Relaxed structures: GaAl3As4

In GaAl3As4, every As atom was replaced by P or Sb. Each began in the structure of GaAl3As4, and the atoms and the lattice relaxed within its symmetry.

GaAl3As4 (P3m1), relaxed in LDA (CP2K):
{"group": "P3m1", "cell": {"a": 3.971, "c": 13.061}, "sites": [["Al", "1a", 0, 0, 0.7503], ["Al", "1c", "2/3", "1/3", 0.0001], ["Al", "1c", "2/3", "1/3", 0.5001], ["As", "1a", 0, 0, 0.438], ["As", "1a", 0, 0, 0.9375], ["As", "1c", "2/3", "1/3", 0.1875], ["As", "1c", "2/3", "1/3", 0.6874], ["Ga", "1a", 0, 0, 0.251]]}

GaAl3P4 (P3m1), relaxed in r2SCAN (our DFT code):
{"group": "P3m1", "cell": {"a": 3.861, "c": 12.701}, "sites": [["Al", "1a", 0, 0, 0.7503], ["Al", "1c", "2/3", "1/3", 0.0004], ["Al", "1c", "2/3", "1/3", 0.5], ["Ga", "1a", 0, 0, 0.2508], ["P", "1a", 0, 0, 0.4376], ["P", "1a", 0, 0, 0.9377], ["P", "1c", "2/3", "1/3", 0.1878], ["P", "1c", "2/3", "1/3", 0.6874]]}

GaAl3P4 (P3m1), relaxed in PBEsol (our DFT code):
{"group": "P3m1", "cell": {"a": 3.855, "c": 12.67}, "sites": [["Al", "1a", 0, 0, 0.7503], ["Al", "1c", "2/3", "1/3", 0.0004], ["Al", "1c", "2/3", "1/3", 0.4999], ["Ga", "1a", 0, 0, 0.2507], ["P", "1a", 0, 0, 0.4375], ["P", "1a", 0, 0, 0.9377], ["P", "1c", "2/3", "1/3", 0.188], ["P", "1c", "2/3", "1/3", 0.6874]]}

GaAl3P4 (P3m1), relaxed in LDA (CP2K):
{"group": "P3m1", "cell": {"a": 3.825, "c": 12.591}, "sites": [["Al", "1a", 0, 0, 0.7504], ["Al", "1c", "2/3", "1/3", 0.0004], ["Al", "1c", "2/3", "1/3", 0.5], ["Ga", "1a", 0, 0, 0.2509], ["P", "1a", 0, 0, 0.4376], ["P", "1a", 0, 0, 0.9377], ["P", "1c", "2/3", "1/3", 0.1877], ["P", "1c", "2/3", "1/3", 0.6873]]}

GaAl3Sb4 (P3m1), relaxed in LDA (CP2K):
{"group": "P3m1", "cell": {"a": 4.293, "c": 14.149}, "sites": [["Al", "1a", 0, 0, 0.7505], ["Al", "1c", "2/3", "1/3", 0.001], ["Al", "1c", "2/3", "1/3", 0.4997], ["Ga", "1a", 0, 0, 0.2508], ["Sb", "1a", 0, 0, 0.4369], ["Sb", "1a", 0, 0, 0.9377], ["Sb", "1c", "2/3", "1/3", 0.1883], ["Sb", "1c", "2/3", "1/3", 0.6871]]}

GaAl3P4 (P3m1), held on the lattice of GaAl3As4, relaxed in r2SCAN (our DFT code):
{"group": "P3m1", "cell": {"a": 4.003, "c": 13.175}, "sites": [["Al", "1a", 0, 0, 0.7502], ["Al", "1c", "2/3", "1/3", 0.0001], ["Al", "1c", "2/3", "1/3", 0.5], ["Ga", "1a", 0, 0, 0.2508], ["P", "1a", 0, 0, 0.4381], ["P", "1a", 0, 0, 0.9377], ["P", "1c", "2/3", "1/3", 0.1875], ["P", "1c", "2/3", "1/3", 0.6876]]}

GaAl3P4 (P3m1), held on the lattice of GaAl3As4, relaxed in PBEsol (our DFT code):
{"group": "P3m1", "cell": {"a": 4.001, "c": 13.155}, "sites": [["Al", "1a", 0, 0, 0.7502], ["Al", "1c", "2/3", "1/3", 0.0001], ["Al", "1c", "2/3", "1/3", 0.4999], ["Ga", "1a", 0, 0, 0.2507], ["P", "1a", 0, 0, 0.4379], ["P", "1a", 0, 0, 0.9377], ["P", "1c", "2/3", "1/3", 0.1878], ["P", "1c", "2/3", "1/3", 0.6876]]}

GaAl3P4 (P3m1), held on the lattice of GaAl3As4, relaxed in LDA (CP2K):
{"group": "P3m1", "cell": {"a": 3.971, "c": 13.061}, "sites": [["Al", "1a", 0, 0, 0.7502], ["Al", "1c", "2/3", "1/3", 0.0002], ["Al", "1c", "2/3", "1/3", 0.4998], ["Ga", "1a", 0, 0, 0.2508], ["P", "1a", 0, 0, 0.4379], ["P", "1a", 0, 0, 0.9378], ["P", "1c", "2/3", "1/3", 0.1878], ["P", "1c", "2/3", "1/3", 0.6875]]}
